TiAuSi2 (P4/mmm)

TiAuSi2 was modelled from TiAuAl2 (P4/mmm) by replacing Al by Si.

We optimised the atoms and lattice with plane-wave r2SCAN in our DFT code, keeping the symmetry. For comparison we relaxed it with the hybrid HSE06 (our DFT code).

Computing times, on virtual CPUs of a shared AMD EPYC server
Method | k-points | One run
r2SCAN (our DFT code) | 10×10×11 | 32 s on 1 CPU
r2SCAN+SOC (our DFT code) | 10×10×11 | 1.9 min on 4 CPUs
HSE06 (our DFT code) | 8×8×9 | 43 s on 2 CPUs
HISS+SOC (our DFT code) | 8×8×9 | 96 s on 8 CPUs
PBEsol+DMFT (w2dynamics) | 16×14×14 | not given
One run is the wall time to compute the 4-atom cell from scratch, at fixed geometry with those k-points, plus any analysis of its bands, orbitals and charges, which differs between methods. DMFT's k-points and times are for primitive cells, which can have fewer atoms, and one run covers its bands and all the iterations of its loop.

The plasma energy is the unscreened one, from the bands' slopes on the Fermi surface, which was sampled on a fine grid of its own, and not on the k-mesh. It is not the plasmon's energy, which is shifted by transitions between bands. Among metals that have been measured, Drude fits to optical data mostly come within 10% of such values for simple and noble metals. They are up to about 40% lower for transition metals and their compounds, and lower still for strongly correlated ones. The mean over directions is a root mean square. Spin-orbit coupling can matter with Au: in tests on metals with 5d elements, it lowered the plasma energy by 5% typically and 17% at most. The product ρλ of resistivity and mean free path follows from the Fermi surface alone, which was sampled on a fine grid of its own, and not on the k-mesh. It assumes one mean free path λ for all electrons, and gives neither ρ nor λ by itself. The smaller it is, the less resistivity a thin film's or wire's surfaces add. As a guide to real films it is rough: among metals that have been measured, fits to resistivity against thickness match it for some, and are larger for most, at times tenfold. The mean over directions is a harmonic one. Spin-orbit coupling can matter with Au: in tests on W and Pt, it raised ρλ by 10 to 25%. HSE06 tends to make a metal's bands too wide and its moments too large, so a GGA is often nearer to measurement.

Method | Formation energy (eV/atom) | Volume per atom (Å³) | Drude plasma energy (mean over directions), in eV | Resistivity times mean free path, ρλ (mean over directions), in 10⁻¹⁶ Ω m²
r2SCAN | −0.178 | 14.97 | 5.27 | 11.3
HSE06 | −0.193 | 14.90 | n/a | n/a

It has no band gap in r2SCAN. It has none in HSE06 or HISS+SOC either. Local-orbital LDA in the program SIESTA disagrees on the formation energy, giving −0.349 eV/atom. LDA in the program VASP disagrees on the formation energy, giving −0.336 eV/atom. Dynamical mean-field theory (PBEsol+DMFT in w2dynamics; U = 3.7 eV and J = 0.57 eV on Ti d) describes the paramagnet at 600 K. Such results depend on U and J. The paramagnet is a Fermi liquid. It has a mass enhancement of 1.1 and no large unscreened d moment.

At 0 K, PBEsol in our DFT code finds it unstable against strain, though PBEsol in the program GPAW finds no imaginary vibration at the zone centre.

data_TiAuSi2
_symmetry_space_group_name_H-M 'P4/mmm'
_symmetry_Int_Tables_number 123
_cell_length_a 4.08
_cell_length_b 4.08
_cell_length_c 3.598
_cell_angle_alpha 90
_cell_angle_beta 90
_cell_angle_gamma 90
loop_
_atom_site_label
_atom_site_fract_x
_atom_site_fract_y
_atom_site_fract_z
Si1 0 0.5 0.5
Ti1 0 0 0
Au1 0.5 0.5 0